Relaxed structures: CoNiGeSi3

The outermost plane of Co on both faces of a (11-20) film of CoNiGeSi3 was replaced by Pd, Ir or Pt. The film has 24 atoms in its cell. They relaxed, at the in-plane lattice that an earlier step gave it.

A (11-20) film of CoNiGeSi3, about 8 Å thick, relaxed in PBE:
24
Lattice="6.7171 -0.0021 0 -2.2189 6.3112 0 0 0 18.7918" pbc="T T F"
Ge -1.229 5.57 6.296
Si 5.603 0.798 6.542
Si 3.326 2.429 6.544
Co 5.577 3.14 6.486
Si 1.216 3.883 6.529
Ni 1.17 6.309 6.482
Si 2.236 0.765 8.33
Ge -0.006 2.378 8.404
Si 4.521 3.941 8.381
Si 2.3 5.507 8.363
Co 4.477 6.293 8.447
Ni 2.295 3.152 8.564
Ni 1.186 6.307 10.228
Co 5.586 3.137 10.344
Si 5.631 0.786 10.411
Si 3.409 2.351 10.429
Ge -1.115 5.533 10.388
Si 1.126 3.92 10.462
Si 4.494 3.953 12.25
Si 2.216 5.585 12.248
Si 2.326 0.728 12.263
Ni 2.28 3.153 12.31
Co 4.468 6.295 12.306
Ge -0.12 2.414 12.496

A (11-20) film of CoNiGeSi3, about 8 Å thick, relaxed in r2SCAN:
24
Lattice="6.7171 -0.0021 0 -2.2189 6.3112 0 0 0 18.7918" pbc="T T F"
Ge -1.22 5.564 6.383
Co 5.569 3.141 6.544
Si 5.599 0.798 6.595
Si 3.329 2.424 6.592
Si 1.23 3.882 6.574
Ni 1.17 6.307 6.556
Si 2.223 0.778 8.356
Ge 0.001 2.376 8.417
Si 4.51 3.947 8.404
Si 2.312 5.497 8.386
Co 4.474 6.299 8.473
Ni 2.291 3.151 8.581
Ni 1.181 6.307 10.21
Co 5.584 3.144 10.319
Si 5.619 0.791 10.388
Si 3.421 2.341 10.406
Si 1.114 3.934 10.436
Ge -1.109 5.531 10.375
Si 2.339 0.727 12.218
Ni 2.279 3.151 12.236
Si 4.49 3.954 12.197
Si 2.219 5.58 12.199
Co 4.46 6.296 12.248
Ge -0.11 2.408 12.409

A (11-20) film of CoNiGeSi3, about 8 Å thick, with Pd for the outermost Co, relaxed in PBE:
24
Lattice="6.7171 -0.0021 0 -2.2189 6.3112 0 0 0 19.201" pbc="T T F"
Pd 5.568 3.145 6.504
Ge -1.209 5.719 6.454
Si 5.609 0.667 6.713
Si 3.227 2.39 6.714
Si 1.3 3.903 6.693
Ni 1.172 6.307 6.678
Si 2.242 0.757 8.551
Ge 0.029 2.363 8.62
Si 4.478 3.967 8.625
Si 2.297 5.505 8.581
Co 4.477 6.295 8.685
Ni 2.297 3.147 8.758
Ni 1.188 6.302 10.443
Co 5.587 3.139 10.516
Si 5.587 0.811 10.576
Si 3.407 2.349 10.62
Ge -1.081 5.519 10.581
Si 1.132 3.913 10.65
Si 2.41 0.748 12.508
Ni 2.282 3.151 12.523
Si 4.5 3.823 12.488
Si 2.118 5.545 12.487
Ge -0.1 2.564 12.747
Pd 4.458 6.3 12.697

A (11-20) film of CoNiGeSi3, about 8 Å thick, with Pd for the outermost Co, relaxed in r2SCAN:
24
Lattice="6.7171 -0.0021 0 -2.2189 6.3112 0 0 0 19.201" pbc="T T F"
Ge -1.212 5.718 6.532
Pd 5.572 3.146 6.575
Si 1.305 3.895 6.743
Ni 1.169 6.305 6.733
Si 5.61 0.665 6.754
Si 3.234 2.394 6.765
Si 2.231 0.767 8.572
Ge 0.04 2.356 8.645
Si 4.464 3.971 8.647
Si 2.306 5.5 8.599
Co 4.473 6.299 8.704
Ni 2.293 3.147 8.777
Ni 1.184 6.303 10.424
Co 5.583 3.144 10.497
Si 5.574 0.816 10.554
Si 3.416 2.344 10.602
Si 1.122 3.923 10.629
Ge -1.069 5.512 10.556
Si 4.5 3.82 12.447
Si 2.125 5.549 12.436
Si 2.415 0.739 12.458
Ni 2.279 3.149 12.468
Pd 4.463 6.302 12.626
Ge -0.102 2.562 12.669

A (11-20) film of CoNiGeSi3, about 8 Å thick, with Ir for the outermost Co, relaxed in PBE:
24
Lattice="6.7171 -0.0021 0 -2.2189 6.3112 0 0 0 19.201" pbc="T T F"
Ge -1.215 5.706 6.411
Ir 5.572 3.154 6.638
Ni 3.385 0 6.654
Si 5.599 0.724 6.721
Si 3.24 2.41 6.697
Si 1.261 3.899 6.71
Si 2.24 0.76 8.525
Si 4.503 3.94 8.635
Si 2.306 5.499 8.561
Co 4.485 6.275 8.632
Ge 0.031 2.341 8.674
Ni 2.299 3.145 8.771
Ni 1.19 6.301 10.43
Ge -1.079 5.496 10.527
Si 5.613 0.784 10.566
Si 3.416 2.343 10.64
Co 5.594 3.119 10.569
Si 1.13 3.915 10.676
Si 2.371 0.744 12.491
Ni 2.276 3.156 12.547
Si 4.489 3.879 12.479
Si 2.131 5.565 12.504
Ir 6.681 -0.001 12.563
Ge -0.105 2.55 12.79

A (11-20) film of CoNiGeSi3, about 8 Å thick, with Ir for the outermost Co, relaxed in r2SCAN:
24
Lattice="6.7171 -0.0021 0 -2.2189 6.3112 0 0 0 19.201" pbc="T T F"
Ge -1.211 5.696 6.505
Ni 3.384 0 6.726
Si 3.25 2.412 6.75
Ir 5.581 3.15 6.696
Si 5.597 0.725 6.766
Si 1.267 3.893 6.754
Si 2.225 0.774 8.55
Si 2.316 5.492 8.581
Ge 0.036 2.337 8.695
Si 4.492 3.946 8.655
Co 4.476 6.282 8.655
Ni 2.293 3.146 8.791
Ni 1.183 6.302 10.41
Si 5.602 0.79 10.546
Co 5.585 3.126 10.546
Ge -1.073 5.492 10.506
Si 3.425 2.336 10.62
Si 1.115 3.93 10.651
Si 2.377 0.738 12.447
Si 4.488 3.88 12.435
Ni 2.274 3.155 12.475
Si 2.141 5.568 12.451
Ir 4.472 6.305 12.505
Ge -0.101 2.541 12.696

A (11-20) film of CoNiGeSi3, about 8 Å thick, with Pt for the outermost Co, relaxed in PBE:
24
Lattice="6.7171 -0.0021 0 -2.2189 6.3112 0 0 0 19.201" pbc="T T F"
Ge -1.209 5.732 6.405
Pt 5.563 3.157 6.606
Ni 3.39 0.001 6.654
Si 5.612 0.681 6.696
Si 3.219 2.398 6.687
Si 1.284 3.905 6.687
Si 2.247 0.752 8.529
Si 2.299 5.504 8.564
Ge 0.055 2.337 8.681
Si 4.468 3.96 8.66
Co 4.48 6.283 8.663
Ni 2.298 3.143 8.76
Ni 1.189 6.299 10.441
Si 5.578 0.804 10.541
Co 5.589 3.127 10.538
Ge -1.054 5.492 10.52
Si 3.408 2.348 10.637
Si 1.138 3.908 10.672
Si 2.393 0.749 12.514
Ni 2.281 3.157 12.547
Si 4.502 3.837 12.505
Si 2.109 5.553 12.514
Pt 6.672 0.002 12.595
Ge -0.1 2.576 12.796

A (11-20) film of CoNiGeSi3, about 8 Å thick, with Pt for the outermost Co, relaxed in r2SCAN:
24
Lattice="6.7171 -0.0021 0 -2.2189 6.3112 0 0 0 19.201" pbc="T T F"
Ge -1.211 5.725 6.491
Ni 3.388 -0.001 6.713
Si 5.613 0.679 6.74
Si 3.227 2.4 6.739
Pt 5.569 3.155 6.669
Si 1.288 3.896 6.736
Si 2.237 0.764 8.554
Si 2.307 5.501 8.585
Ge 0.064 2.332 8.702
Si 4.455 3.967 8.679
Co 4.475 6.289 8.684
Ni 2.294 3.145 8.776
Ni 1.184 6.301 10.425
Si 5.565 0.811 10.522
Co 5.585 3.133 10.517
Ge -1.045 5.487 10.499
Si 3.417 2.346 10.615
Si 1.127 3.919 10.647
Pt 6.679 -0.001 12.532
Si 2.397 0.741 12.465
Ni 2.278 3.155 12.488
Si 4.503 3.834 12.461
Si 2.118 5.556 12.462
Ge -0.101 2.57 12.71
